Relaxed structures: C18H8N4O2

Hydrostatic pressure was applied to C18H8N4O2. The atoms and the lattice relaxed at each pressure.

C18H8N4O2 (C2/m), relaxed in r2SCAN+D3(BJ) (our DFT code):
{"group": "C2/m", "cell": {"a": 10.347, "b": 15.958, "c": 3.719, "beta": 94.12}, "sites": [["C", "4i", 0.1281, 0.5, 0.7057], ["C", "8j", 0.0602, 0.1272, 0.6035], ["C", "8j", 0.061, 0.2695, 0.6015], ["C", "8j", 0.0617, 0.4206, 0.5992], ["C", "8j", 0.1211, 0.3461, 0.6982], ["H", "8j", 0.1074, 0.0689, 0.6863], ["H", "8j", 0.213, 0.3448, 0.8568], ["N", "8j", 0.1203, 0.1965, 0.705], ["O", "4i", 0.2338, 0.5, 0.8776]]}

C18H8N4O2 (C2/m), relaxed in vdW-DF3-opt2 (Quantum ESPRESSO):
{"group": "C2/m", "cell": {"a": 10.315, "b": 15.936, "c": 3.653, "beta": 93.43}, "sites": [["C", "4i", 0.1286, 0.5, 0.7063], ["C", "8j", 0.0604, 0.1249, 0.6045], ["C", "8j", 0.0614, 0.2683, 0.6022], ["C", "8j", 0.062, 0.4203, 0.5997], ["C", "8j", 0.1219, 0.3452, 0.6994], ["H", "8j", 0.1082, 0.0657, 0.6892], ["H", "8j", 0.2149, 0.3438, 0.8623], ["N", "8j", 0.1211, 0.1948, 0.7071], ["O", "4i", 0.2356, 0.5, 0.8804]]}

C18H8N4O2 (C2/m), relaxed in HSE06+D3(BJ) (our DFT code):
{"group": "C2/m", "cell": {"a": 10.447, "b": 15.921, "c": 3.776, "beta": 95.71}, "sites": [["C", "4i", 0.1278, 0.5, 0.7069], ["C", "8j", 0.0602, 0.1273, 0.6045], ["C", "8j", 0.0606, 0.2694, 0.6025], ["C", "8j", 0.0613, 0.4205, 0.6004], ["C", "8j", 0.1204, 0.3461, 0.7007], ["H", "8j", 0.1072, 0.0688, 0.688], ["H", "8j", 0.2123, 0.3447, 0.8603], ["N", "8j", 0.1196, 0.1964, 0.7062], ["O", "4i", 0.2332, 0.5, 0.8771]]}

C18H8N4O2 (C2/m), relaxed in LDA (CP2K):
{"group": "C2/m", "cell": {"a": 10.102, "b": 15.732, "c": 3.618, "beta": 94.29}, "sites": [["C", "4i", 0.1301, 0.5, 0.7117], ["C", "8j", 0.061, 0.1229, 0.608], ["C", "8j", 0.0621, 0.2673, 0.6054], ["C", "8j", 0.0628, 0.4201, 0.6028], ["C", "8j", 0.1236, 0.3447, 0.7057], ["H", "8j", 0.1103, 0.0636, 0.6985], ["H", "8j", 0.2181, 0.3428, 0.8763], ["N", "8j", 0.122, 0.1934, 0.7131], ["O", "4i", 0.2393, 0.5, 0.8902]]}

C18H8N4O2 (C2/m), at 1 GPa, relaxed in vdW-DF3-opt2 (Quantum ESPRESSO):
{"group": "C2/m", "cell": {"a": 10.163, "b": 15.828, "c": 3.561, "beta": 92.45}, "sites": [["C", "4i", 0.1302, 0.5, 0.7048], ["C", "8j", 0.0609, 0.1228, 0.6057], ["C", "8j", 0.0621, 0.267, 0.6022], ["C", "8j", 0.0628, 0.4199, 0.5991], ["C", "8j", 0.1235, 0.3445, 0.6991], ["H", "8j", 0.109, 0.0633, 0.6925], ["H", "8j", 0.2172, 0.343, 0.8642], ["N", "8j", 0.1222, 0.1931, 0.7084], ["O", "4i", 0.2389, 0.5, 0.8779]]}

C18H8N4O2 (C2/m), at 1 GPa, relaxed in HSE06+D3(BJ) (our DFT code):
{"group": "C2/m", "cell": {"a": 10.286, "b": 15.791, "c": 3.641, "beta": 94.46}, "sites": [["C", "4i", 0.1296, 0.5, 0.7055], ["C", "8j", 0.0609, 0.1246, 0.6047], ["C", "8j", 0.0614, 0.2679, 0.6021], ["C", "8j", 0.0623, 0.42, 0.5996], ["C", "8j", 0.1222, 0.3451, 0.6997], ["H", "8j", 0.1086, 0.0659, 0.689], ["H", "8j", 0.2151, 0.3437, 0.8606], ["N", "8j", 0.1211, 0.1943, 0.7062], ["O", "4i", 0.2365, 0.5, 0.8753]]}

C18H8N4O2 (C2/m), at 1 GPa, relaxed in LDA (CP2K):
{"group": "C2/m", "cell": {"a": 9.957, "b": 15.641, "c": 3.524, "beta": 93.0}, "sites": [["C", "4i", 0.1318, 0.5, 0.7082], ["C", "8j", 0.0614, 0.1211, 0.6084], ["C", "8j", 0.0628, 0.2663, 0.6047], ["C", "8j", 0.0636, 0.4198, 0.6013], ["C", "8j", 0.1251, 0.344, 0.7036], ["H", "8j", 0.111, 0.0616, 0.7004], ["H", "8j", 0.2202, 0.3422, 0.8755], ["N", "8j", 0.123, 0.1921, 0.7129], ["O", "4i", 0.2426, 0.5, 0.8837]]}

C18H8N4O2 (C2/m), at 2 GPa, relaxed in r2SCAN+D3(BJ) (our DFT code):
{"group": "C2/m", "cell": {"a": 10.083, "b": 15.726, "c": 3.535, "beta": 92.36}, "sites": [["C", "4i", 0.131, 0.5, 0.7036], ["C", "8j", 0.0612, 0.1226, 0.6053], ["C", "8j", 0.0623, 0.2668, 0.6016], ["C", "8j", 0.0632, 0.4198, 0.5982], ["C", "8j", 0.124, 0.3444, 0.6977], ["H", "8j", 0.1092, 0.0637, 0.6914], ["H", "8j", 0.2172, 0.343, 0.86], ["N", "8j", 0.1224, 0.1929, 0.7072], ["O", "4i", 0.2395, 0.5, 0.875]]}

C18H8N4O2 (C2/m), at 2 GPa, relaxed in vdW-DF3-opt2 (Quantum ESPRESSO):
{"group": "C2/m", "cell": {"a": 10.056, "b": 15.746, "c": 3.494, "beta": 91.7}, "sites": [["C", "4i", 0.1313, 0.5, 0.7042], ["C", "8j", 0.0612, 0.1212, 0.6065], ["C", "8j", 0.0626, 0.2662, 0.6021], ["C", "8j", 0.0634, 0.4197, 0.5988], ["C", "8j", 0.1245, 0.3439, 0.6989], ["H", "8j", 0.1096, 0.0616, 0.6949], ["H", "8j", 0.2186, 0.3424, 0.8661], ["N", "8j", 0.123, 0.1919, 0.7093], ["O", "4i", 0.2409, 0.5, 0.8777]]}

C18H8N4O2 (C2/m), at 2 GPa, relaxed in HSE06+D3(BJ) (our DFT code):
{"group": "C2/m", "cell": {"a": 10.154, "b": 15.697, "c": 3.556, "beta": 93.54}, "sites": [["C", "4i", 0.1309, 0.5, 0.7047], ["C", "8j", 0.0613, 0.1228, 0.6054], ["C", "8j", 0.062, 0.2668, 0.6021], ["C", "8j", 0.0629, 0.4197, 0.5992], ["C", "8j", 0.1235, 0.3444, 0.6995], ["H", "8j", 0.1094, 0.0638, 0.6911], ["H", "8j", 0.217, 0.343, 0.8621], ["N", "8j", 0.122, 0.1929, 0.707], ["O", "4i", 0.239, 0.5, 0.8745]]}

C18H8N4O2 (C2/m), at 2 GPa, relaxed in LDA (CP2K):
{"group": "C2/m", "cell": {"a": 9.847, "b": 15.568, "c": 3.461, "beta": 92.08}, "sites": [["C", "4i", 0.1329, 0.5, 0.7057], ["C", "8j", 0.0616, 0.1197, 0.6092], ["C", "8j", 0.0632, 0.2655, 0.6043], ["C", "8j", 0.0642, 0.4196, 0.6003], ["C", "8j", 0.1262, 0.3435, 0.7024], ["H", "8j", 0.1114, 0.06, 0.7028], ["H", "8j", 0.2216, 0.3417, 0.876], ["N", "8j", 0.1237, 0.191, 0.7134], ["O", "4i", 0.245, 0.5, 0.879]]}

C18H8N4O2 (C2/m), at 4 GPa, relaxed in r2SCAN+D3(BJ) (our DFT code):
{"group": "C2/m", "cell": {"a": 9.908, "b": 15.588, "c": 3.435, "beta": 91.22}, "sites": [["C", "4i", 0.1327, 0.5, 0.703], ["C", "8j", 0.0616, 0.1199, 0.6069], ["C", "8j", 0.0631, 0.2653, 0.6017], ["C", "8j", 0.0641, 0.4194, 0.5978], ["C", "8j", 0.1257, 0.3434, 0.698], ["H", "8j", 0.11, 0.0608, 0.696], ["H", "8j", 0.2195, 0.3421, 0.8639], ["N", "8j", 0.1235, 0.1909, 0.7093], ["O", "4i", 0.2427, 0.5, 0.8751]]}

C18H8N4O2 (C2/m), at 4 GPa, relaxed in rVV10 (our DFT code):
{"group": "C2/m", "cell": {"a": 9.929, "b": 15.636, "c": 3.46, "beta": 91.25}, "sites": [["C", "4i", 0.1333, 0.5, 0.701], ["C", "8j", 0.0616, 0.1185, 0.6081], ["C", "8j", 0.0633, 0.2645, 0.602], ["C", "8j", 0.0644, 0.4191, 0.5976], ["C", "8j", 0.1262, 0.3428, 0.6975], ["H", "8j", 0.1098, 0.0592, 0.6989], ["H", "8j", 0.2202, 0.3414, 0.8647], ["N", "8j", 0.124, 0.1897, 0.711], ["O", "4i", 0.2449, 0.5, 0.8713]]}

C18H8N4O2 (C2/m), at 4 GPa, relaxed in vdW-DF3-opt2 (Quantum ESPRESSO):
{"group": "C2/m", "cell": {"a": 9.883, "b": 15.621, "c": 3.4, "beta": 90.55}, "sites": [["C", "4i", 0.1328, 0.5, 0.7035], ["C", "8j", 0.0616, 0.1189, 0.608], ["C", "8j", 0.0633, 0.2649, 0.6021], ["C", "8j", 0.0643, 0.4193, 0.5983], ["C", "8j", 0.1263, 0.3431, 0.6988], ["H", "8j", 0.1104, 0.0591, 0.6996], ["H", "8j", 0.2208, 0.3415, 0.8703], ["N", "8j", 0.1241, 0.1902, 0.711], ["O", "4i", 0.244, 0.5, 0.8779]]}

C18H8N4O2 (C2/m), at 4 GPa, relaxed in HSE06+D3(BJ) (our DFT code):
{"group": "C2/m", "cell": {"a": 9.963, "b": 15.561, "c": 3.444, "beta": 92.23}, "sites": [["C", "4i", 0.1326, 0.5, 0.7042], ["C", "8j", 0.0619, 0.1202, 0.6068], ["C", "8j", 0.0628, 0.2654, 0.6023], ["C", "8j", 0.0639, 0.4193, 0.5989], ["C", "8j", 0.1253, 0.3435, 0.6997], ["H", "8j", 0.1105, 0.0609, 0.695], ["H", "8j", 0.2194, 0.342, 0.8657], ["N", "8j", 0.1233, 0.1909, 0.7087], ["O", "4i", 0.2423, 0.5, 0.8748]]}

C18H8N4O2 (C2/m), at 4 GPa, relaxed in LDA (CP2K):
{"group": "C2/m", "cell": {"a": 9.685, "b": 15.457, "c": 3.371, "beta": 90.78}, "sites": [["C", "4i", 0.1344, 0.5, 0.7041], ["C", "8j", 0.062, 0.1177, 0.6104], ["C", "8j", 0.064, 0.2644, 0.6037], ["C", "8j", 0.0651, 0.4193, 0.5994], ["C", "8j", 0.1278, 0.3428, 0.7013], ["H", "8j", 0.112, 0.0578, 0.7071], ["H", "8j", 0.2235, 0.3409, 0.8788], ["N", "8j", 0.1247, 0.1895, 0.7141], ["O", "4i", 0.248, 0.5, 0.8773]]}
